Relaxed structures: Si3C

In Si3C, one C atom in 12 (site 3 of 3) was replaced by B or N. All runs used one cell of 48 atoms, in which the atoms and the lattice relaxed.

B substituting for C (site 3 of 3) in Si3C (R3), 1 in 12, spin-polarized, relaxed in r2SCAN:
{"group": "R3", "cell": {"a": 11.942, "c": 17.243}, "sites": [["B", "3a", 0, 0, 0.2021], ["C", "3a", 0, 0, 0.3024], ["C", "3a", 0, 0, 0.6555], ["C", "9b", 0.1659, 0.3334, 0.5293], ["C", "9b", 0.1666, 0.3334, 0.6289], ["C", "9b", 0.1671, 0.8321, 0.9876], ["Si", "3a", 0, 0, 0.545], ["Si", "3a", 0, 0, 0.8447], ["Si", "3a", 0, 0, 0.9753], ["Si", "9b", 0.0008, 0.5003, 0.975], ["Si", "9b", 0.0009, 0.5014, 0.5437], ["Si", "9b", 0.0223, 0.8502, 0.6798], ["Si", "9b", 0.0225, 0.3509, 0.6796], ["Si", "9b", 0.024, 0.3442, 0.4831], ["Si", "9b", 0.0273, 0.8465, 0.4837], ["Si", "9b", 0.148, 0.6718, 0.6786], ["Si", "9b", 0.1556, 0.1437, 0.1467], ["Si", "9b", 0.1566, 0.6819, 0.4831], ["Si", "9b", 0.1597, 0.1435, 0.3484], ["Si", "9b", 0.1655, 0.8308, 0.1776]]}

B substituting for C (site 3 of 3) in Si3C (R3), 1 in 12, spin-polarized, relaxed in PBEsol:
{"group": "R3", "cell": {"a": 11.893, "c": 17.148}, "sites": [["B", "3a", 0, 0, 0.2033], ["C", "3a", 0, 0, 0.302], ["C", "3a", 0, 0, 0.6577], ["C", "9b", 0.1657, 0.3335, 0.531], ["C", "9b", 0.1665, 0.3334, 0.6272], ["C", "9b", 0.1672, 0.8319, 0.9894], ["Si", "3a", 0, 0, 0.547], ["Si", "3a", 0, 0, 0.8421], ["Si", "3a", 0, 0, 0.974], ["Si", "9b", 0.0007, 0.5002, 0.9743], ["Si", "9b", 0.0008, 0.5016, 0.5453], ["Si", "9b", 0.024, 0.8509, 0.6798], ["Si", "9b", 0.0242, 0.3517, 0.6795], ["Si", "9b", 0.0257, 0.3458, 0.483], ["Si", "9b", 0.0296, 0.8486, 0.4837], ["Si", "9b", 0.1473, 0.6725, 0.6782], ["Si", "9b", 0.1548, 0.6823, 0.4829], ["Si", "9b", 0.1549, 0.1411, 0.1462], ["Si", "9b", 0.1591, 0.1424, 0.3487], ["Si", "9b", 0.1651, 0.8305, 0.1754]]}

N substituting for C (site 3 of 3) in Si3C (R3), 1 in 12, relaxed in r2SCAN:
{"group": "R3", "cell": {"a": 11.89, "c": 17.484}, "sites": [["C", "3a", 0, 0, 0.3388], ["C", "3a", 0, 0, 0.6548], ["C", "9b", 0.1667, 0.8325, 0.6285], ["C", "9b", 0.1668, 0.8314, 0.5303], ["C", "9b", 0.1693, 0.8307, 0.9867], ["N", "3a", 0, 0, 0.1495], ["Si", "3a", 0, 0, 0.5444], ["Si", "3a", 0, 0, 0.8447], ["Si", "3a", 0, 0, 0.9743], ["Si", "9b", 0.0024, 0.5007, 0.9769], ["Si", "9b", 0.0094, 0.5031, 0.8474], ["Si", "9b", 0.0218, 0.8358, 0.489], ["Si", "9b", 0.0223, 0.85, 0.6796], ["Si", "9b", 0.0235, 0.3516, 0.6798], ["Si", "9b", 0.0267, 0.3445, 0.4832], ["Si", "9b", 0.1447, 0.6708, 0.675], ["Si", "9b", 0.1513, 0.6763, 0.4835], ["Si", "9b", 0.152, 0.139, 0.1388], ["Si", "9b", 0.1619, 0.1454, 0.3555], ["Si", "9b", 0.1698, 0.3427, 0.8769]]}

N substituting for C (site 3 of 3) in Si3C (R3), 1 in 12, relaxed in PBEsol:
{"group": "R3", "cell": {"a": 11.852, "c": 17.389}, "sites": [["C", "3a", 0, 0, 0.3383], ["C", "3a", 0, 0, 0.6563], ["C", "9b", 0.1667, 0.8312, 0.5318], ["C", "9b", 0.1667, 0.8325, 0.6267], ["C", "9b", 0.1692, 0.3387, 0.9883], ["N", "3a", 0, 0, 0.1493], ["Si", "3a", 0, 0, 0.5456], ["Si", "3a", 0, 0, 0.8431], ["Si", "3a", 0, 0, 0.9743], ["Si", "9b", 0.0019, 0.5003, 0.9767], ["Si", "9b", 0.0105, 0.5029, 0.846], ["Si", "9b", 0.0224, 0.8361, 0.4893], ["Si", "9b", 0.0242, 0.8512, 0.6795], ["Si", "9b", 0.0256, 0.3526, 0.6799], ["Si", "9b", 0.0291, 0.3464, 0.4827], ["Si", "9b", 0.1435, 0.6713, 0.6745], ["Si", "9b", 0.1494, 0.6761, 0.4834], ["Si", "9b", 0.1533, 0.1378, 0.1381], ["Si", "9b", 0.1621, 0.1451, 0.3557], ["Si", "9b", 0.1695, 0.3429, 0.8784]]}
